Relaxed structures: Pb3ZrTi2O9

In Pb3ZrTi2O9, every Ti atom was replaced by Nb or Hf. Each began in the structure of Pb3ZrTi2O9, and the atoms and the lattice relaxed within its symmetry.

Pb3ZrHf2O9 (Pm), held on the lattice of Pb3ZrTi2O9, relaxed in PBE (VASP):
{"group": "Pm", "cell": {"a": 6.082, "b": 3.948, "c": 9.117, "beta": 99.96}, "sites": [["Hf", "1b", 0.2203, 0.5, 0.3616], ["Hf", "1b", 0.5583, 0.5, 0.0292], ["O", "1a", 0.1482, 0, 0.3253], ["O", "1a", 0.4874, 0, 0.9947], ["O", "1a", 0.8192, 0, 0.659], ["O", "1b", 0.1837, 0.5, 0.8394], ["O", "1b", 0.3173, 0.5, 0.1593], ["O", "1b", 0.4979, 0.5, 0.5038], ["O", "1b", 0.6559, 0.5, 0.827], ["O", "1b", 0.8392, 0.5, 0.1699], ["O", "1b", 0.9784, 0.5, 0.4898], ["Pb", "1a", 0.0901, 0, 0.0461], ["Pb", "1a", 0.4304, 0, 0.7086], ["Pb", "1a", 0.7518, 0, 0.3768], ["Zr", "1b", 0.9021, 0.5, 0.6998]]}
